Trigonal HfTaSe3Te from first principles

The starting structure is that of HfSe2 (P-3m1), with 1/2 of the Hf replaced by Ta and 1/4 of the Se replaced by Te in one ordered arrangement.

Method
Our DFT code relaxed the cell in rVV10, with our DFT code's soft PAW datasets, plane waves to 420 eV, Gaussian smearing of 0.1 eV. That geometry also served for the hybrid HSE06 (our DFT code). A copy was also relaxed with r2SCAN+rVV10 (our DFT code).

Computing times, on virtual CPUs of a shared Intel Xeon server
Method | k-points | One run
rVV10 (our DFT code) | 12×12×3 | 76 s on 1 CPU
r2SCAN+rVV10 (our DFT code) | 12×12×3 | 2 min on 1 CPU
HSE06 (our DFT code) | 11×11×3 | 2.4 min on 8 CPUs
One run is the wall time to compute the 6-atom cell from scratch, at fixed geometry with those k-points, plus any analysis of its bands, orbitals and charges, which differs between methods.

HSE06 tends to make a metal's bands too wide and its moments too large, so a GGA is often nearer to measurement. The density of states is a broadened average over interpolated bands, and can be 20% or more from the value at the Fermi level itself. The geometry comes from the rVV10 functional, which tends to make lattice constants too large, by up to about 3%.

Structure
The crystal is trigonal (P3m1). Its primitive cell in JSON:
{"lattice_angstrom": [[3.7182, 0.0, 0.0], [-1.8591, 3.22, 0.0], [0.0, 0.0, 12.7934]], "species": ["Se", "Se", "Se", "Te", "Hf", "Ta"], "fractional": [[0.6667, 0.3333, 0.1213], [0.0, 0.0, 0.8673], [0.6667, 0.3333, 0.6353], [0.0, 0.0, 0.368], [0.3333, 0.6667, 0.9941], [0.3333, 0.6667, 0.514]]}

Properties
Property | rVV10 | HSE06 | r2SCAN+rVV10
Formation energy (eV/atom) | −0.863 | n/a | −1.079
Volume per atom (Å³) | 25.53 | n/a | 24.90
Bulk modulus (GPa) | 37 | n/a | 36
Density of states at E_F (states/eV per atom) | 0.48 | 0.40 | 0.43
Shear modulus (GPa) | 24 | n/a | 26

It has no band gap in rVV10. It has none in HSE06 either. VdW-DF2 in the program VASP disagrees on the volume per atom, giving 28.28 Å³. LDA in the program GPAW disagrees on the volume per atom, giving 22.77 Å³.

Stability
At 0 K, rVV10 finds no imaginary vibration at the zone centre.